Relaxed structures: CoCu

In CoCu, every Cu atom was replaced by Rh or Pd. Each began in the structure of CoCu, and the atoms and the lattice relaxed within its symmetry.

CoPd (P-6m2), held on the lattice of CoCu, spin-polarized, relaxed in PBE (Quantum ESPRESSO):
{"group": "P-6m2", "cell": {"a": 2.495, "c": 4.251}, "sites": [["Co", "1a", 0, 0, 0], ["Pd", "1d", "1/3", "2/3", 0.5]]}

CoPd (P-6m2), held on the lattice of CoCu, spin-polarized, relaxed in PBEsol (VASP):
{"group": "P-6m2", "cell": {"a": 2.454, "c": 4.177}, "sites": [["Co", "1a", 0, 0, 0], ["Pd", "1d", "1/3", "2/3", 0.5]]}
